Relaxed structures from a DFT study of Ce on B's site in BN (P63/mmc)

They can include metastable forms and reference structures, such as a clean host or a free molecule. Learned potentials proposed many of the starting structures, and made any amorphous part.

A periodic cell (B47CeN48, charge +1), relaxed in r2SCAN+rVV10:
96
Lattice="3.7508 -6.4965 6.5286 -7.5016 0 6.5286 -5.001 -8.662 0" pbc="T T T"
N -3.619 -8.016 1.299
B -3.744 -5.008 1.404
B -1.291 -0.753 1.356
N -2.508 -5.783 1.51
N -3.751 -3.581 1.479
B -2.506 -2.885 1.512
N 0.001 -1.432 1.481
B -1.253 -5.052 1.615
N -1.255 -3.608 1.597
B -0.004 -2.885 1.596
Ce -4.996 -7.257 2.707
N 1.247 -5.05 4.84
B -3.75 -12.271 4.867
N -5.003 -11.545 4.92
N -2.503 -11.544 4.853
B -7.509 -10.107 4.945
B -2.495 -10.108 4.92
N -8.748 -9.383 4.889
N -1.253 -9.382 4.883
B -8.756 -7.942 4.915
B -1.245 -7.943 4.928
N -0.004 -7.218 4.86
B 0 -5.775 4.873
N -1.255 -5.052 4.922
B -6.251 -3.603 4.936
B -1.252 -3.608 4.918
N -5 -2.889 4.901
N -2.502 -2.886 4.917
B -5.003 -1.442 4.854
B -5.002 -10.115 5.029
N -3.755 -9.375 5.048
N -7.493 -7.219 5.048
B -7.509 -5.769 5.022
B -2.493 -5.769 5.038
B -3.753 -3.603 4.954
N -6.25 -9.376 5.063
N -2.508 -7.219 5.061
N -6.246 -5.056 5.067
N -3.755 -5.056 5.074
B -6.273 -7.95 5.263
B -3.73 -7.951 5.263
B -5.002 -5.75 5.267
N -5.002 -7.218 5.366
N -2.627 -14.498 7.828
B -3.814 -13.725 7.911
N -1.26 -12.138 7.884
B -2.522 -11.494 7.949
B -11.202 -9.431 7.902
B -9.939 -7.238 7.927
N -3.752 -12.273 8.043
N -9.966 -10.145 8.027
N 1.22 -7.956 7.976
B -0.022 -7.218 8.03
N -0.053 -5.775 8.007
N -2.522 -10.064 8.053
B -8.728 -9.399 8.09
B -1.258 -9.366 8.06
N -8.702 -7.953 8.054
N -1.265 -7.931 8.121
B -1.28 -5.05 8.138
N -6.252 -12.271 8.18
B -7.5 -11.556 8.201
B -5.005 -11.548 8.158
N -7.488 -10.116 8.191
N -5 -10.106 8.211
B -6.247 -9.386 8.233
B -3.763 -9.364 8.184
N -3.758 -7.928 8.245
B -7.481 -7.219 8.19
B -2.509 -7.212 8.203
N -7.507 -5.774 8.211
N -2.52 -5.774 8.21
B -3.761 -5.054 8.248
B -6.261 -5.047 8.241
N -6.259 -3.606 8.188
N -3.748 -3.618 8.21
B -4.993 -2.909 8.15
N -6.241 -7.941 8.253
B -5.002 -7.21 8.279
N -5.013 -5.769 8.266
N -8.751 -13.713 11.328
N -5.001 -7.219 11.349
N -2.498 -7.219 11.348
B -7.504 -14.435 11.352
N -6.245 -13.715 11.371
B -8.751 -12.274 11.36
B -6.252 -12.272 11.38
N -4.996 -11.551 11.431
N -7.499 -11.549 11.358
B -7.499 -10.107 11.371
B -5 -10.105 11.393
N -6.25 -9.385 11.363
N -3.747 -9.387 11.392
B -6.25 -7.941 11.362
B -3.75 -7.939 11.355
B -4.998 -5.773 11.357

A periodic cell (B47CeN48, charge -1, atomic moments summing to 1.5 μB), relaxed in r2SCAN+rVV10:
96
Lattice="3.7508 -6.4965 6.5286 -7.5016 0 6.5286 -5.001 -8.662 0" pbc="T T T"
B -1.26 -5.058 1.703
N -1.251 -3.611 1.691
B -2.505 -2.885 1.746
B -0.001 -2.878 1.681
N -2.504 -5.782 1.831
N -3.748 -3.578 1.8
N -2.525 -1.463 1.766
N 0.005 -1.439 1.793
B -3.698 -9.408 1.91
N -6.37 -7.998 1.933
B -2.454 -7.254 1.935
B -3.766 -5.017 1.912
B -1.287 -0.727 1.866
N -5.013 -5.641 1.98
N -3.616 -8.022 2.068
N -2.509 -11.549 4.745
N 1.244 -5.048 4.725
B -3.76 -12.267 4.775
B -8.754 -7.935 4.85
B 0.002 -5.772 4.842
B -5.006 -1.444 4.839
N -5.005 -11.548 4.886
B -7.505 -10.103 4.924
B -5.004 -10.103 4.926
B -2.504 -10.109 4.862
N -8.757 -9.381 4.878
N -6.254 -9.384 4.946
N -3.751 -9.388 4.94
N -1.25 -9.387 4.879
B -6.249 -7.938 4.929
B -3.753 -7.94 4.93
B -1.249 -7.942 4.91
N -7.505 -7.217 4.926
N 0.003 -7.218 4.866
B -7.499 -5.776 4.916
B -5 -5.781 4.937
B -2.5 -5.777 4.944
N -6.251 -5.054 4.948
N -1.249 -5.052 4.915
B -6.251 -3.613 4.908
B -3.753 -3.611 4.939
B -1.253 -3.609 4.915
N -5.003 -2.887 4.913
N -2.503 -2.886 4.938
N -5.001 -7.22 4.969
N -2.497 -7.219 4.951
N -3.749 -5.053 4.955
Ce -1.171 -13.727 6.962
N -5.013 -5.77 8.033
N -2.516 -5.776 8.034
B -3.759 -5.057 8.029
N -3.743 -3.619 8.039
N -6.251 -12.273 8.099
B -7.496 -11.554 8.078
N -7.488 -10.114 8.118
N -5 -10.105 8.133
B -6.244 -9.386 8.111
N -6.238 -7.942 8.099
N -3.759 -7.926 8.084
B -5.002 -7.209 8.06
B -2.507 -7.215 8.086
B -1.272 -5.055 8.115
B -6.261 -5.049 8.093
N -6.253 -3.609 8.129
B -4.988 -2.905 8.136
B -4.995 -11.553 8.163
B -8.731 -9.396 8.232
B -3.761 -9.363 8.161
N -1.263 -7.934 8.16
B -7.48 -7.221 8.174
B -0.014 -7.219 8.229
N -7.504 -5.775 8.153
N -0.049 -5.778 8.235
N -3.753 -12.27 8.278
N -9.965 -10.148 8.273
N -2.524 -10.061 8.282
B -1.257 -9.37 8.26
N -8.698 -7.953 8.298
B -3.788 -13.738 8.357
B -2.501 -11.505 8.391
N -3.753 -5.051 10.871
B -7.507 -14.434 11.108
B -8.753 -12.277 11.137
B -4.996 -5.771 11.133
N -7.494 -11.546 11.248
N -4.999 -7.227 11.23
N -2.504 -7.226 11.239
N -6.249 -13.708 11.261
B -6.243 -12.265 11.292
B -3.752 -7.951 11.273
B -6.248 -7.94 11.346
N -4.998 -11.547 11.4
B -7.5 -10.108 11.357
B -5.001 -10.106 11.395
N -6.25 -9.384 11.387
N -3.75 -9.388 11.389

A periodic cell (B47CeN48, charge -3, atomic moments summing to 1.4 μB), relaxed in r2SCAN+rVV10:
96
Lattice="3.7508 -6.4965 6.5286 -7.5016 0 6.5286 -5.001 -8.662 0" pbc="T T T"
B -3.796 -5.028 1.185
N -2.51 -5.791 1.342
N -3.654 -8 1.451
B -1.276 -5.072 1.527
B -2.519 -2.888 1.529
B -3.731 -9.384 1.572
N -6.344 -7.977 1.575
N -1.261 -3.623 1.573
B -0.012 -2.886 1.641
N -2.522 -1.458 1.56
N -0.007 -1.452 1.63
B -1.274 -0.703 1.589
Ce -4.953 -6.65 2.837
B -3.739 -12.273 4.919
N -5.008 -11.563 4.864
B -7.496 -10.11 4.889
B -5.008 -10.121 4.927
B -2.516 -10.132 4.933
N -8.75 -9.385 4.876
N -1.256 -9.39 4.902
B -1.253 -7.95 4.914
B -8.758 -7.933 4.911
N 0.001 -7.225 4.87
B 0.012 -5.779 4.902
N -1.246 -5.06 4.912
N 1.254 -5.065 4.925
B -6.249 -3.621 4.909
B -3.749 -3.623 4.933
B -1.249 -3.615 4.878
N -4.998 -2.89 4.907
N -2.502 -2.897 4.871
B -5 -1.445 4.871
N -2.52 -11.556 4.969
N -6.255 -9.401 4.95
N -3.763 -9.404 4.954
B -3.774 -7.952 5.031
B -6.229 -7.936 4.965
N -7.511 -7.212 4.973
N -2.498 -7.22 5.001
B -7.513 -5.775 4.958
B -2.489 -5.781 5.007
N -6.257 -5.054 5.04
N -3.741 -5.056 5.078
N -4.999 -7.231 5.34
B -5.004 -5.79 5.252
B -1.253 -12.26 5.494
N -1.257 -12.069 7.086
B -2.454 -11.533 7.774
N -3.751 -12.282 7.893
B -9.977 -7.264 7.927
B -3.772 -13.745 7.979
N -2.51 -10.072 7.997
N -0.005 -10.077 7.952
B -1.259 -9.369 8.014
N -0.048 -5.784 8.036
N -6.251 -12.284 8.143
B -4.981 -11.572 8.056
N -4.996 -10.12 8.131
B -8.738 -9.407 8.139
B -3.744 -9.386 8.128
N -8.705 -7.968 8.058
N -1.267 -7.932 8.131
B -0.014 -7.222 8.091
B -1.272 -5.065 8.129
B -7.497 -11.569 8.206
N -9.981 -10.143 8.151
N -7.488 -10.128 8.185
B -6.239 -9.404 8.184
N -6.24 -7.957 8.232
N -3.756 -7.942 8.242
B -7.485 -7.237 8.151
B -2.511 -7.221 8.204
N -7.512 -5.789 8.172
N -2.523 -5.779 8.219
B -6.267 -5.062 8.248
N -6.26 -3.623 8.222
N -3.75 -3.627 8.238
B -4.999 -2.906 8.224
B -5.001 -7.226 8.259
N -5.016 -5.782 8.307
B -3.765 -5.063 8.277
N -6.248 -9.386 11.326
N -6.256 -13.715 11.444
B -6.267 -12.263 11.429
N -4.999 -11.546 11.37
B -7.503 -10.125 11.406
B -5.001 -10.107 11.351
N -3.745 -9.39 11.364
B -6.247 -7.945 11.365
B -3.747 -7.944 11.383
N -4.998 -7.229 11.387
N -2.499 -7.226 11.391
B -7.522 -14.433 11.491
N -7.488 -11.543 11.488
B -4.977 -5.775 11.494
N -8.752 -13.734 11.589

A periodic cell (B47CeN48, charge -3, atomic moments summing to 2.6 μB), relaxed in r2SCAN+rVV10:
96
Lattice="3.7508 -6.4965 6.5286 -7.5016 0 6.5286 -5.001 -8.662 0" pbc="T T T"
B -3.802 -5.03 1.162
N -3.663 -8.002 1.443
N -2.52 -5.792 1.361
B -3.731 -9.388 1.546
B -1.283 -5.075 1.542
B -1.274 -0.713 1.54
N -1.262 -3.626 1.579
B -2.522 -2.895 1.552
B -0.012 -2.89 1.63
N -2.524 -1.463 1.582
N -0.005 -1.456 1.596
Ce -4.994 -6.648 2.752
N -5.007 -11.557 4.843
B -3.737 -12.268 4.882
N -2.517 -11.551 4.914
B -7.5 -10.109 4.914
B -5.003 -10.115 4.901
B -2.514 -10.126 4.895
N -8.756 -9.39 4.914
N -3.762 -9.393 4.906
N -1.251 -9.39 4.897
B -1.246 -7.95 4.948
N 0.008 -7.224 4.898
B 0.015 -5.778 4.911
N -1.241 -5.057 4.926
N 1.255 -5.06 4.907
B -6.253 -3.621 4.939
B -1.245 -3.614 4.884
N -5 -2.9 4.934
N -2.502 -2.897 4.898
B -5.003 -1.45 4.899
N -6.258 -9.4 4.956
B -8.763 -7.937 4.951
B -6.246 -7.938 5.006
B -3.759 -7.937 4.998
N -7.521 -7.216 5.027
B -7.517 -5.778 4.98
B -2.482 -5.783 5.026
B -3.746 -3.621 4.959
N -2.48 -7.219 5.056
N -6.259 -5.06 5.056
N -3.74 -5.06 5.08
B -5.001 -5.787 5.239
N -5.004 -7.232 5.301
B -1.254 -12.256 5.446
N -1.256 -12.053 7.024
B -2.459 -11.52 7.693
N -3.74 -12.278 7.881
N -2.59 -14.483 7.977
B -3.772 -13.745 7.95
N -2.508 -10.073 7.984
N -0.01 -10.082 7.976
B -1.257 -9.368 8.03
B -9.984 -7.263 7.957
B -4.974 -11.568 8.063
N -9.981 -10.145 8.133
N -4.992 -10.118 8.133
B -8.74 -9.406 8.145
B -3.74 -9.384 8.131
N -8.71 -7.965 8.087
B -0.012 -7.221 8.12
N -0.045 -5.783 8.07
N -6.243 -12.281 8.158
B -7.492 -11.566 8.213
N -7.488 -10.126 8.191
B -6.238 -9.403 8.192
N -6.24 -7.957 8.239
N -1.264 -7.931 8.165
B -7.489 -7.237 8.167
B -2.509 -7.22 8.221
N -7.515 -5.789 8.183
N -2.518 -5.779 8.239
B -6.268 -5.063 8.245
B -1.268 -5.062 8.156
N -6.258 -3.624 8.211
N -3.745 -3.626 8.234
B -4.996 -2.908 8.213
N -3.755 -7.941 8.252
B -5 -7.227 8.265
N -5.014 -5.782 8.294
B -3.761 -5.062 8.277
N -6.246 -9.386 11.337
B -6.269 -12.267 11.421
N -5.001 -11.55 11.383
N -7.49 -11.547 11.443
B -7.502 -10.127 11.392
B -5.002 -10.112 11.367
N -3.747 -9.394 11.39
B -6.243 -7.946 11.378
B -3.747 -7.946 11.397
N -4.995 -7.229 11.39
N -2.499 -7.23 11.408
B -7.524 -14.434 11.489
N -6.258 -13.719 11.454
B -4.978 -5.773 11.481
N -8.753 -13.733 11.554

A periodic cell (B47CeN48, charge -2, atomic moments summing to 0.7 μB), relaxed in r2SCAN+rVV10:
96
Lattice="3.7508 -6.4965 6.5286 -7.5016 0 6.5286 -5.001 -8.662 0" pbc="T T T"
B -3.783 -4.997 1.091
N -2.534 -5.79 1.337
N -3.664 -8.009 1.424
B -1.285 -5.072 1.535
B -2.516 -2.885 1.529
B -3.734 -9.397 1.563
N -1.266 -3.627 1.582
B -0.013 -2.894 1.648
N -2.52 -1.457 1.589
N -0.007 -1.459 1.648
B -1.27 -0.713 1.638
N -6.336 -7.98 1.68
Ce -4.866 -6.611 2.751
B -3.741 -12.271 4.913
N -5.01 -11.559 4.885
N -2.519 -11.552 4.941
B -7.506 -10.11 4.926
B -2.509 -10.133 4.926
N -8.752 -9.385 4.895
N -1.254 -9.392 4.887
B -1.252 -7.955 4.904
B -8.759 -7.939 4.923
N -0.003 -7.225 4.866
B 0.01 -5.779 4.902
N -1.25 -5.06 4.915
N 1.251 -5.061 4.923
B -6.253 -3.614 4.9
B -3.75 -3.615 4.93
B -1.251 -3.614 4.894
N -4.999 -2.891 4.897
N -2.502 -2.891 4.889
B -5.006 -1.446 4.871
B -5.006 -10.123 4.974
N -6.256 -9.396 5.028
N -3.763 -9.399 4.99
N -7.498 -7.22 5.005
N -2.509 -7.225 4.993
B -7.507 -5.77 4.959
B -2.495 -5.776 4.998
N -6.256 -5.052 5.015
N -3.744 -5.053 5.048
B -6.258 -7.96 5.127
B -3.76 -7.968 5.097
B -5.005 -5.786 5.184
N -5.006 -7.237 5.295
B -1.255 -12.264 5.448
N -1.258 -12.069 7.052
B -2.454 -11.516 7.737
N -3.732 -12.282 7.93
N -0.006 -10.069 7.91
B -9.984 -7.271 7.907
B -3.764 -13.744 8.041
N -2.509 -10.066 7.968
B -1.261 -9.359 7.987
B -4.975 -11.571 8.082
N -9.985 -10.149 8.143
N -4.994 -10.121 8.146
B -8.744 -9.411 8.134
B -3.745 -9.384 8.129
N -8.714 -7.968 8.051
N -1.265 -7.928 8.131
B -0.011 -7.219 8.112
N -0.039 -5.782 8.073
B -1.268 -5.064 8.143
N -6.244 -12.284 8.158
B -7.495 -11.571 8.21
N -7.492 -10.129 8.189
B -6.243 -9.408 8.196
N -6.245 -7.959 8.228
N -3.759 -7.941 8.236
B -7.494 -7.24 8.154
B -2.512 -7.219 8.204
N -7.524 -5.791 8.172
N -2.52 -5.78 8.214
B -6.274 -5.066 8.24
N -6.262 -3.628 8.216
N -3.749 -3.63 8.23
B -4.999 -2.913 8.218
B -5.006 -7.227 8.261
N -5.02 -5.784 8.287
B -3.766 -5.065 8.264
B -4.999 -10.109 11.343
N -6.247 -9.386 11.317
N -6.25 -13.717 11.434
B -6.264 -12.265 11.41
N -4.995 -11.552 11.364
B -7.498 -10.127 11.385
N -3.747 -9.388 11.361
B -6.247 -7.945 11.358
B -3.749 -7.942 11.377
N -4.999 -7.226 11.381
N -2.499 -7.224 11.384
B -7.521 -14.432 11.472
N -7.488 -11.547 11.461
B -4.98 -5.772 11.475
N -8.752 -13.733 11.56

A periodic cell (B47CeN48, charge -2, atomic moments summing to 2 μB), relaxed in r2SCAN+rVV10:
96
Lattice="3.7508 -6.4965 6.5286 -7.5016 0 6.5286 -5.001 -8.662 0" pbc="T T T"
B -3.775 -5.015 1.117
N -2.508 -5.786 1.304
N -3.663 -7.994 1.408
B -3.729 -9.382 1.538
B -1.27 -5.067 1.515
B -2.513 -2.892 1.545
N -6.339 -7.977 1.555
N -1.257 -3.62 1.573
B -0.007 -2.883 1.635
N -2.521 -1.463 1.575
N -0.003 -1.448 1.616
B -1.273 -0.709 1.577
Ce -4.913 -6.673 2.789
B -3.741 -12.271 4.896
N -5.009 -11.555 4.851
N -2.52 -11.552 4.946
B -7.502 -10.106 4.902
B -5.007 -10.115 4.923
B -2.513 -10.128 4.919
N -8.755 -9.387 4.894
N -1.254 -9.393 4.903
B -1.247 -7.954 4.918
B -8.763 -7.936 4.931
N 0.002 -7.226 4.868
B 0.012 -5.78 4.892
N -1.246 -5.057 4.907
N 1.252 -5.062 4.909
B -6.25 -3.617 4.936
B -1.249 -3.613 4.877
N -4.999 -2.895 4.92
N -2.503 -2.894 4.886
B -5.004 -1.446 4.883
N -6.256 -9.392 4.959
N -3.762 -9.391 4.954
B -6.246 -7.935 5.028
N -7.515 -7.214 5.011
N -2.493 -7.218 5.016
B -7.515 -5.776 4.987
B -2.485 -5.779 5.02
B -3.749 -3.615 4.957
B -3.758 -7.947 5.062
N -6.251 -5.06 5.058
N -3.744 -5.057 5.088
N -5.003 -7.229 5.33
B -4.999 -5.78 5.261
B -1.258 -12.265 5.459
N -1.262 -12.053 7.083
B -2.488 -11.519 7.688
N -3.754 -12.281 7.868
B -9.978 -7.263 7.899
B -3.773 -13.75 7.966
N -2.514 -10.088 8.023
N -0.003 -10.089 7.974
B -1.259 -9.379 8.039
N -8.711 -7.961 8.05
B -4.988 -11.569 8.057
N -9.984 -10.141 8.13
N -4.999 -10.12 8.14
B -8.742 -9.403 8.129
B -0.012 -7.226 8.11
N -0.045 -5.787 8.052
B -1.272 -5.067 8.143
N -6.25 -12.286 8.152
B -7.497 -11.567 8.21
N -7.492 -10.126 8.188
B -6.245 -9.402 8.193
B -3.75 -9.388 8.154
N -6.244 -7.955 8.237
N -1.265 -7.943 8.157
B -7.489 -7.235 8.151
B -2.51 -7.226 8.223
N -7.512 -5.787 8.168
N -2.521 -5.785 8.231
B -6.267 -5.059 8.242
N -6.257 -3.62 8.212
N -3.748 -3.628 8.235
B -4.995 -2.904 8.214
N -3.758 -7.946 8.257
B -5.004 -7.227 8.268
N -5.015 -5.783 8.29
B -3.763 -5.063 8.276
N -6.247 -9.39 11.329
N -6.256 -13.718 11.445
B -6.267 -12.268 11.425
N -4.997 -11.552 11.379
B -7.501 -10.129 11.399
B -5.001 -10.112 11.361
N -3.745 -9.395 11.384
B -6.245 -7.948 11.363
B -3.748 -7.947 11.391
N -4.998 -7.23 11.386
N -2.501 -7.229 11.399
B -7.523 -14.435 11.492
N -7.491 -11.549 11.478
B -4.981 -5.775 11.482
N -8.754 -13.734 11.577

A periodic cell (B47CeN48, atomic moments summing to 0.9 μB), relaxed in r2SCAN+rVV10:
96
Lattice="3.7508 -6.4965 6.5286 -7.5016 0 6.5286 -5.001 -8.662 0" pbc="T T T"
N -3.616 -8.014 1.186
B -1.297 -0.728 1.3
B -3.766 -5.014 1.371
N -0.001 -1.429 1.44
N -2.509 -5.781 1.481
N -3.749 -3.579 1.485
B -2.509 -2.882 1.512
B -1.261 -5.054 1.601
N -1.254 -3.606 1.585
B -0.004 -2.874 1.577
Ce -4.997 -7.291 2.751
N -2.504 -11.543 4.849
N 1.245 -5.048 4.828
B -3.75 -12.27 4.865
N -5.005 -11.544 4.923
B -2.497 -10.108 4.937
N -8.749 -9.382 4.895
N -1.252 -9.382 4.898
B -8.755 -7.94 4.918
B -1.246 -7.943 4.948
N -0.005 -7.218 4.866
B 0 -5.773 4.873
N -1.255 -5.051 4.926
B -6.251 -3.605 4.94
B -1.253 -3.607 4.924
N -5 -2.889 4.906
N -2.503 -2.885 4.927
B -5.004 -1.441 4.856
B -7.508 -10.105 4.961
B -7.507 -5.77 5.029
B -3.754 -3.604 4.967
B -5.003 -10.113 5.053
N -6.252 -9.379 5.093
N -3.754 -9.377 5.083
N -7.494 -7.219 5.058
N -2.505 -7.219 5.097
B -2.494 -5.769 5.061
N -6.247 -5.055 5.079
N -3.752 -5.054 5.099
B -6.267 -7.947 5.269
B -3.733 -7.95 5.29
B -5.001 -5.757 5.27
N -5.001 -7.217 5.41
N -2.628 -14.494 7.711
N -1.261 -12.138 7.803
B -3.798 -13.739 7.863
B -2.502 -11.502 7.919
B -11.198 -9.406 7.853
B -9.957 -7.249 7.884
N -3.752 -12.274 8.019
N -9.968 -10.144 8.024
N 1.222 -7.958 7.969
B -0.019 -7.219 8.03
N -0.053 -5.776 8.003
N -2.524 -10.064 8.062
B -8.733 -9.396 8.095
B -1.258 -9.369 8.07
N -8.704 -7.95 8.06
N -1.265 -7.932 8.141
B -1.275 -5.056 8.145
N -6.252 -12.275 8.183
B -7.497 -11.555 8.212
B -4.997 -11.555 8.154
N -7.49 -10.115 8.207
N -4.999 -10.107 8.224
B -3.759 -9.367 8.2
B -7.485 -7.222 8.203
B -2.507 -7.214 8.224
N -7.507 -5.775 8.213
N -2.519 -5.775 8.228
B -6.264 -5.044 8.248
N -6.255 -3.604 8.185
N -3.745 -3.62 8.224
B -4.989 -2.902 8.156
B -6.246 -9.39 8.252
N -6.241 -7.943 8.28
N -3.76 -7.928 8.271
B -5.004 -7.209 8.299
N -5.014 -5.768 8.285
B -3.76 -5.055 8.265
N -8.751 -13.712 11.324
B -3.75 -7.939 11.35
N -5.002 -7.219 11.341
N -2.499 -7.22 11.338
B -7.505 -14.433 11.358
N -6.243 -13.714 11.359
B -8.751 -12.274 11.367
B -6.25 -12.273 11.376
N -4.995 -11.551 11.427
N -7.498 -11.548 11.352
B -7.499 -10.108 11.375
B -4.999 -10.106 11.392
N -6.249 -9.385 11.364
N -3.747 -9.387 11.39
B -6.25 -7.94 11.363
B -4.998 -5.771 11.364

A periodic cell (B47CeN48, charge +2, atomic moments summing to 0.7 μB), relaxed in r2SCAN+rVV10:
96
Lattice="3.7508 -6.4965 6.5286 -7.5016 0 6.5286 -5.001 -8.662 0" pbc="T T T"
N -3.629 -8.011 1.281
B -1.29 -0.748 1.341
B -3.748 -5.012 1.416
N -2.513 -5.782 1.521
N -3.753 -3.583 1.475
B -2.506 -2.885 1.501
N -0.001 -1.433 1.457
B -1.257 -5.052 1.622
N -1.257 -3.607 1.592
B -0.003 -2.886 1.589
Ce -4.976 -7.277 2.751
N 1.247 -5.05 4.842
B -3.751 -12.271 4.869
N -5.003 -11.544 4.922
N -2.503 -11.544 4.859
B -7.509 -10.107 4.948
B -2.496 -10.107 4.923
N -8.748 -9.383 4.89
N -1.252 -9.382 4.888
B -8.755 -7.943 4.919
B -1.245 -7.943 4.929
N -0.005 -7.218 4.86
B 0 -5.774 4.874
N -1.254 -5.052 4.925
B -6.251 -3.602 4.936
B -1.252 -3.607 4.92
N -5 -2.889 4.899
N -2.502 -2.886 4.918
B -5.002 -1.443 4.854
B -5.002 -10.114 5.035
B -7.509 -5.769 5.031
B -2.494 -5.768 5.043
B -3.753 -3.602 4.953
N -6.25 -9.376 5.071
N -3.754 -9.374 5.053
N -7.494 -7.219 5.058
N -2.507 -7.218 5.067
N -6.248 -5.055 5.074
N -3.755 -5.055 5.077
B -6.274 -7.95 5.267
B -3.729 -7.951 5.269
B -5.002 -5.748 5.268
N -5.001 -7.216 5.37
N -2.616 -14.486 7.826
B -3.813 -13.722 7.914
N -1.268 -12.14 7.926
B -11.206 -9.428 7.878
B -9.945 -7.234 7.929
N -3.758 -12.271 8.037
B -2.53 -11.494 7.957
N -9.972 -10.143 8.014
N 1.224 -7.955 7.96
B -0.019 -7.22 8.026
N -0.049 -5.777 8.009
N -2.527 -10.064 8.052
B -8.735 -9.397 8.09
B -1.26 -9.37 8.059
N -8.71 -7.949 8.061
N -1.264 -7.934 8.124
B -1.28 -5.052 8.141
N -6.256 -12.273 8.184
B -7.503 -11.553 8.209
B -5.01 -11.547 8.159
N -7.495 -10.112 8.2
N -5.004 -10.105 8.222
B -6.252 -9.385 8.243
B -3.768 -9.363 8.193
B -7.484 -7.218 8.197
B -2.51 -7.211 8.21
N -7.51 -5.773 8.221
N -2.52 -5.775 8.217
N -6.258 -3.605 8.193
N -3.748 -3.618 8.223
B -4.993 -2.906 8.154
N -6.245 -7.941 8.26
N -3.76 -7.927 8.255
B -5.006 -7.209 8.288
N -5.015 -5.768 8.279
B -3.761 -5.053 8.258
B -6.264 -5.044 8.251
N -8.751 -13.713 11.333
N -2.498 -7.22 11.345
B -7.504 -14.436 11.353
N -6.245 -13.715 11.376
B -8.751 -12.273 11.364
B -6.251 -12.272 11.387
N -4.996 -11.551 11.435
N -7.499 -11.549 11.365
B -7.5 -10.107 11.376
B -5 -10.105 11.396
N -6.25 -9.385 11.366
N -3.747 -9.387 11.393
B -6.252 -7.94 11.363
B -3.75 -7.94 11.353
N -5.001 -7.219 11.35
B -4.999 -5.772 11.357

A periodic cell (B47CeN48, charge +1), relaxed in r2SCAN+rVV10:
96
Lattice="3.7508 -6.4965 6.5286 -7.5016 0 6.5286 -5.001 -8.662 0" pbc="T T T"
B -0.016 -2.889 1.635
N -6.359 -7.984 1.663
B -1.271 -5.053 1.696
N -1.27 -3.61 1.673
B -2.513 -2.874 1.75
N -2.528 -1.447 1.715
N -0.006 -1.44 1.695
B -1.284 -0.735 1.715
B -3.724 -9.426 1.828
N -2.534 -5.78 1.84
B -2.457 -7.245 1.945
N -3.759 -3.564 1.874
N -3.648 -8.017 1.978
B -3.763 -4.987 2.002
N -5.029 -5.627 2.058
N -2.528 -11.571 4.721
N 1.222 -5.07 4.714
B -3.794 -12.285 4.751
B -8.778 -7.962 4.847
N -5.029 -11.567 4.874
B -7.529 -10.122 4.929
B -5.031 -10.121 4.918
B -2.534 -10.117 4.861
N -8.786 -9.399 4.886
N -6.28 -9.4 4.936
N -3.778 -9.404 4.936
N -1.283 -9.402 4.899
B -6.28 -7.955 4.947
B -1.284 -7.954 4.937
N -7.539 -7.235 4.915
N -0.03 -7.233 4.89
B -7.533 -5.792 4.918
B -0.036 -5.792 4.854
N -1.277 -5.069 4.931
B -6.284 -3.625 4.931
B -1.282 -3.626 4.921
N -5.035 -2.899 4.941
B -5.028 -1.463 4.854
B -3.785 -7.954 4.966
N -5.033 -7.235 4.99
N -2.529 -7.234 4.975
B -5.035 -5.793 4.977
B -2.532 -5.79 4.978
N -6.288 -5.066 4.967
N -3.782 -5.067 4.99
B -3.781 -3.624 4.97
N -2.53 -2.902 4.952
Ce -1.095 -13.556 7.049
B -3.772 -5.051 8.044
N -6.26 -12.263 8.098
B -7.509 -11.547 8.084
B -5.011 -11.537 8.149
N -7.502 -10.108 8.133
N -5.012 -10.097 8.143
B -6.258 -9.378 8.126
N -6.257 -7.936 8.119
N -3.772 -7.919 8.106
B -5.018 -7.207 8.076
B -2.521 -7.206 8.11
N -5.025 -5.766 8.059
N -2.525 -5.766 8.074
B -6.276 -5.049 8.086
B -1.28 -5.043 8.115
N -6.268 -3.608 8.107
N -3.758 -3.613 8.066
B -5.006 -2.902 8.123
B -3.801 -13.716 8.242
N -3.755 -12.257 8.24
B -8.743 -9.395 8.246
B -3.776 -9.353 8.184
N -1.274 -7.921 8.187
B -7.497 -7.216 8.197
B -0.023 -7.21 8.207
N -7.525 -5.772 8.151
N -0.047 -5.766 8.2
N -9.985 -10.139 8.255
N -2.533 -10.049 8.329
B -1.269 -9.351 8.317
N -8.72 -7.951 8.336
B -2.536 -11.479 8.433
B -7.517 -14.47 11.043
N -8.787 -13.732 10.954
B -8.79 -12.264 11.034
B -5.056 -5.805 11.067
N -7.541 -11.571 11.245
N -5.035 -7.233 11.234
N -2.535 -7.23 11.242
N -6.294 -13.733 11.254
B -6.275 -12.283 11.269
B -3.787 -7.965 11.275
N -5.038 -11.566 11.388
B -7.538 -10.114 11.366
B -5.036 -10.121 11.396
N -6.287 -9.401 11.397
N -3.787 -9.396 11.402
B -6.291 -7.958 11.361
